Relaxed structures: La3Rh2In3

Films of La3Rh2In3 with (010) faces were cut to different thicknesses. Each has the bulk's composition, and bare surfaces. Indices refer to the conventional cell of the ordered crystal (C2/m). The in-plane lattice was held at the bulk's, and all atoms relaxed.

La3Rh2In3 (C2/m), relaxed in PBEsol:
{"group": "C2/m", "cell": {"a": 16.588, "b": 4.779, "c": 5.131, "beta": 99.33}, "sites": [["In", "2d", 0, 0.5, 0.5], ["In", "4i", 0.1356, 0.5, 0.0576], ["La", "2a", 0, 0, 0], ["La", "4i", 0.1671, 0, 0.5802], ["Rh", "4i", 0.2127, 0, 0.1096]]}

The (010) surface of La3Rh2In3 (C2/m), 4.8 Å film, relaxed in r2SCAN:
16
Lattice="16.8192 0.0251 0 -0.7624 5.1246 0 0 0 15.39" pbc="T T F"
La 11.638 0.629 6.18
La 4.419 4.521 6.18
In 2.183 1.296 6.259
In 13.874 3.854 6.259
In -0.381 2.562 6.683
Rh 4.718 2.229 6.823
Rh 11.338 2.92 6.823
La 8.028 2.575 6.856
La 0 0 8.534
Rh 3.31 0.345 8.567
Rh 12.747 4.804 8.567
In 8.41 0.013 8.707
In 5.845 1.279 9.131
In 10.212 3.87 9.131
La 13.21 1.971 9.21
La 2.847 3.178 9.21

The (010) surface of La3Rh2In3 (C2/m), 4.8 Å film, relaxed in PBEsol:
16
Lattice="16.5495 0.0018 0 -0.7572 5.0743 0 0 0 15.39" pbc="T T F"
In 2.14 1.196 6.208
In 13.653 3.88 6.208
La 11.312 0.524 6.333
La 4.481 4.552 6.333
In -0.379 2.537 6.693
Rh 4.643 2.19 6.841
Rh 11.15 2.886 6.841
La 7.896 2.538 6.887
La 0 0 8.503
Rh 3.253 0.348 8.549
Rh 12.539 4.728 8.549
In 8.275 0.001 8.697
La 13.134 2.015 9.057
La 2.658 3.061 9.057
In 5.756 1.342 9.182
In 10.036 3.734 9.182

The (010) surface of La3Rh2In3 (C2/m), 7.2 Å film, relaxed in r2SCAN:
24
Lattice="16.8192 0.0251 0 -0.7624 5.1246 0 0 0 17.7799" pbc="T T F"
La 11.397 0.559 6.333
La 4.66 4.591 6.333
In 2.195 0.826 6.447
In 13.862 4.324 6.447
La 8.028 2.575 6.476
Rh 4.635 2.16 6.618
Rh 11.422 2.989 6.618
In -0.381 2.562 6.877
La 0 0 8.89
In 8.41 0.013 8.89
Rh 3.623 0.513 8.89
In 5.998 2.042 8.89
La 13.555 1.982 8.89
In 10.059 3.108 8.89
La 2.502 3.168 8.89
Rh 12.434 4.636 8.89
In -0.381 2.562 10.903
Rh 4.635 2.16 11.161
Rh 11.422 2.989 11.161
In 2.195 0.826 11.333
La 8.028 2.575 11.304
In 13.862 4.324 11.333
La 11.397 0.559 11.447
La 4.66 4.591 11.447

The (010) surface of La3Rh2In3 (C2/m), 7.2 Å film, relaxed in PBEsol:
24
Lattice="16.5495 0.0018 0 -0.7572 5.0743 0 0 0 17.7799" pbc="T T F"
La 11.153 0.493 6.428
La 7.896 2.538 6.419
La 4.639 4.583 6.428
In 2.166 0.748 6.478
In 13.627 4.328 6.478
Rh 4.589 2.081 6.648
Rh 11.203 2.995 6.648
In -0.379 2.537 6.916
La 0 0 8.89
In 8.275 0.001 8.89
Rh 3.628 0.474 8.89
La 13.303 2.001 8.89
In 5.964 2.102 8.89
In 9.828 2.974 8.89
La 2.49 3.075 8.89
Rh 12.165 4.602 8.89
In -0.379 2.537 10.864
Rh 4.589 2.081 11.132
Rh 11.203 2.995 11.132
In 2.166 0.748 11.302
In 13.627 4.328 11.302
La 11.153 0.493 11.352
La 7.896 2.538 11.361
La 4.639 4.583 11.352

The (010) surface of La3Rh2In3 (C2/m), 9.6 Å film, relaxed in r2SCAN:
32
Lattice="16.8192 0.0251 0 -0.7624 5.1246 0 0 0 20.1699" pbc="T T F"
La 11.332 0.539 6.358
In 2.224 0.764 6.369
In 13.833 4.386 6.369
La 4.725 4.61 6.358
Rh 4.632 2.171 6.624
La 8.028 2.575 6.615
Rh 11.425 2.978 6.624
In -0.381 2.562 6.747
La 0 0 8.761
In 8.41 0.013 8.812
La 13.604 2.042 8.821
La 2.453 3.108 8.821
Rh 3.526 0.51 8.864
Rh 12.531 4.639 8.864
In 5.882 2.045 8.968
In 10.174 3.105 8.968
In 2.146 0.53 11.202
In 13.911 4.62 11.202
La 11.244 0.558 11.349
Rh 4.503 2.065 11.306
Rh 11.554 3.085 11.306
La 4.813 4.592 11.349
In -0.381 2.562 11.358
La 8.028 2.575 11.409
In 8.41 0.013 13.423
Rh 3.396 0.403 13.545
Rh 12.661 4.746 13.545
La 0 0 13.555
In 5.805 1.811 13.801
La 13.515 2.061 13.812
La 2.541 3.089 13.812
In 10.252 3.339 13.801

The (010) surface of La3Rh2In3 (C2/m), 9.6 Å film, relaxed in PBEsol:
32
Lattice="16.5495 0.0018 0 -0.7572 5.0743 0 0 0 20.1699" pbc="T T F"
In 2.207 0.717 6.384
In 13.585 4.36 6.384
La 11.095 0.474 6.488
La 4.697 4.602 6.488
La 7.896 2.538 6.638
Rh 4.594 2.122 6.683
In -0.379 2.537 6.744
Rh 11.199 2.954 6.683
La 0 0 8.715
La 13.376 2.038 8.83
La 2.416 3.038 8.83
In 8.275 0.001 8.864
Rh 3.522 0.499 8.868
Rh 12.271 4.577 8.868
In 5.827 2.089 9.025
In 9.966 2.987 9.025
In 2.07 0.449 11.144
In 13.723 4.627 11.144
La 11.069 0.502 11.34
Rh 4.374 2.039 11.302
In -0.379 2.537 11.306
Rh 11.418 3.037 11.302
La 4.723 4.574 11.34
La 7.896 2.538 11.455
In 8.275 0.001 13.426
La 0 0 13.532
Rh 3.303 0.416 13.487
Rh 12.49 4.66 13.487
La 13.35 2.066 13.681
La 2.442 3.01 13.681
In 5.689 1.822 13.786
In 10.103 3.255 13.786

The (010) surface of La3Rh2In3 (C2/m), 11.9 Å film, relaxed in r2SCAN:
40
Lattice="16.8192 0.0251 0 -0.7624 5.1246 0 0 0 22.5598" pbc="T T F"
La 11.414 0.57 6.305
La 4.643 4.579 6.305
In 2.166 0.747 6.408
In 13.891 4.403 6.408
La 8.028 2.575 6.535
Rh 4.574 2.157 6.567
Rh 11.483 2.992 6.567
In -0.381 2.562 6.807
In 8.41 0.013 8.724
La 0 0 8.885
Rh 3.527 0.503 8.873
In 5.871 2.057 8.88
La 13.609 2.07 8.857
La 2.448 3.08 8.857
In 10.186 3.093 8.88
Rh 12.53 4.646 8.873
In 2.253 0.469 11.28
La 11.124 0.514 11.28
Rh 4.593 2.025 11.28
In -0.381 2.562 11.28
La 8.028 2.575 11.28
Rh 11.464 3.125 11.28
La 4.933 4.635 11.28
In 13.804 4.681 11.28
La 0 0 13.675
Rh 3.527 0.503 13.687
In 5.871 2.057 13.68
La 13.609 2.07 13.702
La 2.448 3.08 13.702
In 10.186 3.093 13.68
Rh 12.53 4.646 13.687
In 8.41 0.013 13.836
In -0.381 2.562 15.753
Rh 4.574 2.157 15.992
La 8.028 2.575 16.025
Rh 11.483 2.992 15.992
In 2.166 0.747 16.152
In 13.891 4.403 16.152
La 11.414 0.57 16.255
La 4.643 4.579 16.255

The (010) surface of La3Rh2In3 (C2/m), 11.9 Å film, relaxed in PBEsol:
40
Lattice="16.5495 0.0018 0 -0.7572 5.0743 0 0 0 22.5598" pbc="T T F"
La 11.189 0.508 6.444
La 4.604 4.568 6.444
In 2.121 0.682 6.462
In 13.671 4.395 6.462
Rh 4.501 2.092 6.628
La 7.896 2.538 6.556
Rh 11.292 2.984 6.628
In -0.379 2.537 6.867
In 8.275 0.001 8.752
La 0 0 8.911
Rh 3.508 0.473 8.899
In 5.804 2.08 8.918
La 13.379 2.071 8.895
La 2.413 3.005 8.895
In 9.988 2.996 8.918
Rh 12.285 4.603 8.899
In 2.201 0.398 11.28
La 10.931 0.481 11.28
Rh 4.49 1.978 11.28
In -0.379 2.537 11.28
La 7.896 2.538 11.28
Rh 11.303 3.098 11.28
La 4.862 4.595 11.28
In 13.592 4.678 11.28
La 0 0 13.649
In 5.804 2.08 13.641
In 9.988 2.996 13.641
Rh 3.508 0.473 13.661
La 13.379 2.071 13.665
La 2.413 3.005 13.665
Rh 12.285 4.603 13.661
In 8.275 0.001 13.807
In -0.379 2.537 15.693
Rh 4.501 2.092 15.931
Rh 11.292 2.984 15.931
La 7.896 2.538 16.004
La 11.189 0.508 16.116
In 2.121 0.682 16.097
In 13.671 4.395 16.097
La 4.604 4.568 16.116
